Relaxed structures: Mg2CdZnTe4

One point defect at a time was put into Mg2CdZnTe4: Zn vacancy; Te vacancy (next to 4 Mg); Cd vacancy. The perfect cell has 32 atoms. Its lattice was held, and the atoms relaxed.

A neutral Zn vacancy in Mg2CdZnTe4 (P3m1), 32-atom cell, spin-polarized, relaxed in PBEsol (VASP):
{"group": "P3m1", "cell": {"a": 8.975, "c": 14.778}, "sites": [["Cd", "1c", "2/3", "1/3", 0.7454], ["Cd", "3d", 0.1559, 0.3118, 0.7443], ["Mg", "1a", 0, 0, 0.007], ["Mg", "1c", "2/3", "1/3", 0.2576], ["Mg", "3d", 0.0007, 0.5003, 0.0002], ["Mg", "3d", 0.1684, 0.3369, 0.2602], ["Te", "1a", 0, 0, 0.1954], ["Te", "1a", 0, 0, 0.6475], ["Te", "1c", "2/3", "1/3", 0.4484], ["Te", "1c", "2/3", "1/3", 0.9355], ["Te", "3d", 0.0031, 0.5015, 0.6791], ["Te", "3d", 0.1649, 0.3297, 0.9344], ["Te", "3d", 0.1691, 0.3382, 0.4496], ["Te", "3d", 0.5, 0.0001, 0.1895], ["Zn", "3d", 0.0054, 0.5027, 0.4999]]}

A neutral Te vacancy (next to 4 Mg) in Mg2CdZnTe4 (P3m1), 32-atom cell, relaxed in PBEsol (VASP):
{"group": "P3m1", "cell": {"a": 8.975, "c": 14.778}, "sites": [["Cd", "1c", "2/3", "1/3", 0.7408], ["Cd", "3d", 0.1652, 0.3304, 0.752], ["Mg", "1a", 0, 0, 0.0371], ["Mg", "1c", "2/3", "1/3", 0.2546], ["Mg", "3d", 0.1509, 0.3017, 0.2455], ["Mg", "3d", 0.5005, 0.001, 0.0008], ["Te", "1a", 0, 0, 0.6779], ["Te", "1c", "2/3", "1/3", 0.4452], ["Te", "1c", "2/3", "1/3", 0.932], ["Te", "3d", 0.0023, 0.5012, 0.1904], ["Te", "3d", 0.0052, 0.5026, 0.6765], ["Te", "3d", 0.1603, 0.3207, 0.9442], ["Te", "3d", 0.1645, 0.329, 0.4385], ["Zn", "1a", 0, 0, 0.499], ["Zn", "3d", 0.0025, 0.5012, 0.4955]]}

A neutral Cd vacancy in Mg2CdZnTe4 (P3m1), 32-atom cell, relaxed in PBEsol (VASP):
{"group": "P3m1", "cell": {"a": 8.975, "c": 14.778}, "sites": [["Cd", "3d", 0.5055, 0.011, 0.7444], ["Mg", "1a", 0, 0, 0.2552], ["Mg", "1b", "1/3", "2/3", 0.9968], ["Mg", "3d", 0.0003, 0.5001, 0.256], ["Mg", "3d", 0.3164, 0.1582, 0.998], ["Te", "1a", 0, 0, 0.4457], ["Te", "1a", 0, 0, 0.9139], ["Te", "1b", "1/3", "2/3", 0.1882], ["Te", "1b", "1/3", "2/3", 0.6798], ["Te", "3d", 0.3038, 0.1519, 0.6831], ["Te", "3d", 0.3332, 0.1666, 0.1889], ["Te", "3d", 0.5006, 0.0012, 0.4482], ["Te", "3d", 0.5019, 0.0039, 0.935], ["Zn", "1b", "1/3", "2/3", 0.5011], ["Zn", "3d", 0.3321, 0.1661, 0.5062]]}
